Trigonal La2Cu from first principles

La2Cu was modelled from La2Ir (P-3m1) by replacing Ir by Cu.

How was it computed?
Our DFT code relaxed the cell in r2SCAN, with our DFT code's soft PAW datasets, plane waves to 500 eV, Gaussian smearing of 0.1 eV. A copy was also relaxed with the hybrid HSE06 (our DFT code).

Computing times, on virtual CPUs of a shared AMD EPYC server
Method | k-points | One run
r2SCAN (our DFT code) | 11×11×6 | 33 s on 1 CPU
SCAN (VASP) | 11×11×6 | not given
HSE06 (our DFT code) | 9×9×5 | 29 s on 4 CPUs
One run is the wall time to compute the 3-atom cell from scratch, at fixed geometry with those k-points, plus any analysis of its bands, orbitals and charges, which differs between methods.

The cell's proportions changed by 22% as it relaxed. A machine-learned potential finds that this structure, once disturbed, distorts and gains at least 131 meV per atom. The plasma energy is the unscreened one, from the bands' slopes on the Fermi surface, which was sampled on a fine grid of its own, and not on the k-mesh. It is not the plasmon's energy, which is shifted by transitions between bands. Among metals that have been measured, Drude fits to optical data mostly come within 10% of such values for simple and noble metals. They are up to about 40% lower for transition metals and their compounds, and lower still for strongly correlated ones. The mean over directions is a root mean square. The product ρλ of resistivity and mean free path follows from the Fermi surface alone, which was sampled on a fine grid of its own, and not on the k-mesh. It assumes one mean free path λ for all electrons, and gives neither ρ nor λ by itself. The smaller it is, the less resistivity a thin film's or wire's surfaces add. As a guide to real films it is rough: among metals that have been measured, fits to resistivity against thickness match it for some, and are larger for most, at times tenfold. The mean over directions is a harmonic one. HSE06 tends to make a metal's bands too wide and its moments too large, so a GGA is often nearer to measurement.

Where are the atoms?
The crystal is trigonal (P-3m1). Its primitive cell in extended XYZ format, in Å:
3
Lattice="3.814 0 0 -1.907 3.303 0 0 0 7.1786" pbc="T T T"
La 0 2.202 2.034
La 1.907 1.101 5.145
Cu 0 0 0

What does the calculation predict?
Property | Method and value
Formation energy (eV/atom) | r2SCAN gives 0.067, HSE06 gives 0.055
Volume per atom (Å³) | r2SCAN gives 30.14, HSE06 gives 30.82
Drude plasma energy (mean over directions), in eV | r2SCAN gives 3.88
Resistivity times mean free path, ρλ (mean over directions), in 10⁻¹⁶ Ω m² | r2SCAN gives 15.0

It has no band gap in r2SCAN, and the states at the Fermi level are mainly La d. It has none in HSE06 either. With a finer grid through the Fermi surface, r2SCAN gives a Drude plasma energy (mean over directions) of 3.78 eV.

What is known of its stability?
At 0 K, r2SCAN finds no imaginary vibration at the zone centre, though the machine-learned potential PET-OMat-S finds it unstable, with imaginary vibration in a supercell of 12 atoms (down to 50i cm⁻¹). In r2SCAN it is unstable against its elements.